Ba2Sr2LiZn (Amm2)

This crystal was derived from BaCaZn (Cmcm) by replacing 50% of the Zn by Cd in an ordered pattern, then replacing Cd by Li, then replacing Ca by Sr.

How was it computed?
VASP relaxed the cell in r2SCAN, with PBE PAW potentials (Li_sv, Zn, Sr_sv, Ba_sv_GW), a 520 eV cutoff, Gaussian smearing of 0.1 eV. A copy was also relaxed with PBEsol (VASP) and the machine-learned potential PET-OMat-S.

Computing times, on virtual CPUs of a shared Intel Xeon server
Method | k-points | One run
r2SCAN (VASP) | 8×8×8 | not given
r2SCAN (GPAW) | 8×8×8 | 36 min on 8 CPUs
PBEsol (VASP) | 8×8×8 | not given
PET-OMat-S | n/a | under 1 s on 1 CPU
One run is the wall time to compute the 6-atom cell from scratch, at fixed geometry with those k-points, plus any analysis of its bands, orbitals and charges, which differs between methods.

The density of states is a broadened average over interpolated bands, and can be 20% or more from the value at the Fermi level itself.

Where are the atoms?
The crystal is orthorhombic, Amm2 (No. 38), with a = 4.920 Å, b = 4.758 Å, c = 22.899 Å. Its sites are Sr 2b (1/2, 0, 0.4232), 2a (0, 0, 0.5722); Li 2b (1/2, 0, 0.0274); Zn 2a (0, 0, 0.9668); Ba 2b (1/2, 0, 0.1942), 2a (0, 0, 0.8162).

What does the calculation predict?
Method | Formation energy (eV/atom) | Volume per atom (Å³) | Bulk modulus (GPa) | Density of states at E_F (states/eV per atom)
r2SCAN | −0.045 | 44.67 | n/a | 1.14
PBEsol | −0.035 | 40.95 | n/a | 1.08
PET-OMat-S | −0.057 | 44.68 | 11 | n/a

It has no band gap in r2SCAN.

What is known of its stability?
At 0 K, PET-OMat-S finds it unstable, with imaginary vibration in a supercell of 24 atoms (down to 34i cm⁻¹).